Crystal record: Ti8Mo4CN3 (P-3m1)

This crystal was derived from Zr8Mo4CN3 (P-3m1; itself made from Ti8Al4CN3 by substitution) by replacing Zr by Ti.

Our DFT code relaxed the cell in r2SCAN, with our DFT code's soft PAW datasets, plane waves to 500 eV, Gaussian smearing of 0.1 eV. A copy was also relaxed with PBEsol (our DFT code) and the machine-learned potential PET-OMAD-S.

Computing times, on virtual CPUs of a shared Intel Xeon (Granite Rapids) server
Method | k-points | One run
r2SCAN (our DFT code) | 12×12×1 | 1.9 min on 1 CPU
r2SCAN (VASP) | 12×12×1 | not given
PBEsol (our DFT code) | 12×12×1 | 62 s on 1 CPU
r2SCAN+D3(BJ)-ATM+SOC (our DFT code) | 12×12×1 | 9 min on 2 CPUs
PET-OMAD-S | n/a | under 1 s on 1 CPU
One run is the wall time to compute the 16-atom cell from scratch, at fixed geometry with those k-points, plus any analysis of its bands, orbitals and charges, which differs between methods.

A machine-learned potential finds that this structure, once disturbed, distorts and gains at least 47 meV per atom. The density of states is a broadened average over interpolated bands, and can be 20% or more from the value at the Fermi level itself. The formation energy's elemental references include diamond-cubic C.

The crystal is trigonal (P-3m1). Its primitive cell in extended XYZ format, in Å:
16
Lattice="2.9208 0 0 -1.4604 2.5295 0 0 0 28.484" pbc="T T T"
C 0 0 14.242
N 0 0 0
N 0 0 21.392
N 0 0 7.092
Ti 1.46 0.843 13.013
Ti 1.46 0.843 27.273
Ti 0 1.686 15.471
Ti 0 1.686 1.211
Ti 0 1.686 20.184
Ti 0 1.686 5.882
Ti 1.46 0.843 8.3
Ti 1.46 0.843 22.602
Mo 1.46 0.843 17.842
Mo 1.46 0.843 3.546
Mo 0 1.686 10.642
Mo 0 1.686 24.938

At 0 K, PBEsol finds it unstable, with imaginary vibration at the zone centre (down to 77i cm⁻¹).

Property | Method and value
Formation energy (eV/atom) | r2SCAN gives −0.813, PBEsol gives −0.806, PET-OMAD-S gives −0.819
Volume per atom (Å³) | r2SCAN gives 13.15, PBEsol gives 12.85, PET-OMAD-S gives 12.85
Density of states within 0.4 eV of E_F (states/eV per atom) | r2SCAN gives 0.84, PBEsol gives 0.87
Highest phonon at Γ (cm⁻¹) | PBEsol gives 654, PET-OMAD-S gives 655

It has no band gap in r2SCAN, and the states at the Fermi level are mainly Ti d and Mo d.